Relaxed structures: In3TiSn2O6

In In3TiSn2O6, every Sn atom was replaced by Na or Cu. Each began in the structure of In3TiSn2O6, and the atoms and the lattice relaxed within its symmetry.

In3TiSn2O6 (C2/m), relaxed in r2SCAN:
{"group": "C2/m", "cell": {"a": 13.323, "b": 9.683, "c": 5.643, "beta": 98.15}, "sites": [["In", "4i", 0.2368, 0, 0.2439], ["In", "8j", 0.2493, 0.333, 0.2513], ["O", "4i", 0.1677, 0, 0.5596], ["O", "4i", 0.1782, 0.5, 0.0481], ["O", "8j", 0.1494, 0.1747, 0.045], ["O", "8j", 0.1745, 0.3362, 0.5689], ["Sn", "2b", 0, 0.5, 0], ["Sn", "2c", 0, 0, 0.5], ["Sn", "4h", 0, 0.3262, 0.5], ["Ti", "4g", 0, 0.1724, 0]]}

In3TiSn2O6 (C2/m), relaxed in PBEsol:
{"group": "C2/m", "cell": {"a": 13.323, "b": 9.696, "c": 5.631, "beta": 98.25}, "sites": [["In", "4i", 0.2359, 0, 0.2435], ["In", "8j", 0.2486, 0.333, 0.2514], ["O", "4i", 0.1676, 0, 0.5604], ["O", "4i", 0.1781, 0.5, 0.0469], ["O", "8j", 0.1475, 0.1749, 0.0436], ["O", "8j", 0.1745, 0.3361, 0.5704], ["Sn", "2b", 0, 0.5, 0], ["Sn", "2c", 0, 0, 0.5], ["Sn", "4h", 0, 0.3239, 0.5], ["Ti", "4g", 0, 0.1695, 0]]}

In3TiSn2O6 (C2/m), relaxed in HSE06:
{"group": "C2/m", "cell": {"a": 13.282, "b": 9.648, "c": 5.64, "beta": 98.16}, "sites": [["In", "4i", 0.2364, 0, 0.2436], ["In", "8j", 0.2494, 0.3331, 0.2517], ["O", "4i", 0.1677, 0, 0.559], ["O", "4i", 0.1787, 0.5, 0.0485], ["O", "8j", 0.1495, 0.1748, 0.0454], ["O", "8j", 0.1747, 0.3362, 0.569], ["Sn", "2b", 0, 0.5, 0], ["Sn", "2c", 0, 0, 0.5], ["Sn", "4h", 0, 0.3272, 0.5], ["Ti", "4g", 0, 0.1711, 0]]}

In3Na2TiO6 (C2/m), spin-polarized, unstable to distortion according to a learned potential, relaxed in PBEsol:
{"group": "C2/m", "cell": {"a": 12.47, "b": 10.084, "c": 5.854, "beta": 96.4}, "sites": [["In", "4i", 0.2432, 0, 0.2511], ["In", "8j", 0.2486, 0.1641, 0.7402], ["Na", "2b", 0, 0.5, 0], ["Na", "2c", 0, 0, 0.5], ["Na", "4h", 0, 0.3039, 0.5], ["O", "4i", 0.1679, 0, 0.562], ["O", "4i", 0.1782, 0.5, 0.0559], ["O", "8j", 0.1438, 0.1874, 0.05], ["O", "8j", 0.1706, 0.3348, 0.579], ["Ti", "4g", 0, 0.1338, 0]]}

In3Na2TiO6 (C2/m), spin-polarized, unstable to distortion according to a learned potential, relaxed in HSE06:
{"group": "C2/m", "cell": {"a": 12.488, "b": 10.01, "c": 5.838, "beta": 97.42}, "sites": [["In", "4i", 0.2439, 0, 0.2526], ["In", "8j", 0.2492, 0.1645, 0.7424], ["Na", "2b", 0, 0.5, 0], ["Na", "2c", 0, 0, 0.5], ["Na", "4h", 0, 0.2968, 0.5], ["O", "4i", 0.1697, 0, 0.5611], ["O", "4i", 0.1765, 0.5, 0.051], ["O", "8j", 0.1465, 0.1838, 0.0469], ["O", "8j", 0.1697, 0.3341, 0.5731], ["Ti", "4g", 0, 0.1306, 0]]}

In3TiCu2O6 (C2/m), spin-polarized, unstable to distortion according to a learned potential, relaxed in PBEsol (doubtful):
{"group": "C2/m", "cell": {"a": 11.85, "b": 10.071, "c": 5.758, "beta": 99.58}, "sites": [["Cu", "2b", 0, 0.5, 0], ["Cu", "2c", 0, 0, 0.5], ["Cu", "4h", 0, 0.3164, 0.5], ["In", "4i", 0.2419, 0.5, 0.7429], ["In", "8j", 0.2478, 0.3358, 0.2541], ["O", "4i", 0.1564, 0.5, 0.0486], ["O", "4i", 0.1628, 0, 0.5517], ["O", "8j", 0.156, 0.3279, 0.5559], ["O", "8j", 0.1568, 0.1709, 0.0493], ["Ti", "4g", 0, 0.1272, 0]]}

In3TiCu2O6 (C2/m), spin-polarized, unstable to distortion according to a learned potential, relaxed in HSE06 (doubtful):
{"group": "C2/m", "cell": {"a": 11.894, "b": 10.091, "c": 5.784, "beta": 99.4}, "sites": [["Cu", "2b", 0, 0.5, 0], ["Cu", "2c", 0, 0, 0.5], ["Cu", "4h", 0, 0.3248, 0.5], ["In", "4i", 0.242, 0.5, 0.7448], ["In", "8j", 0.2498, 0.3358, 0.2556], ["O", "4i", 0.1588, 0.5, 0.0517], ["O", "4i", 0.163, 0, 0.5492], ["O", "8j", 0.1575, 0.33, 0.5555], ["O", "8j", 0.1588, 0.1716, 0.0519], ["Ti", "4g", 0, 0.1361, 0]]}
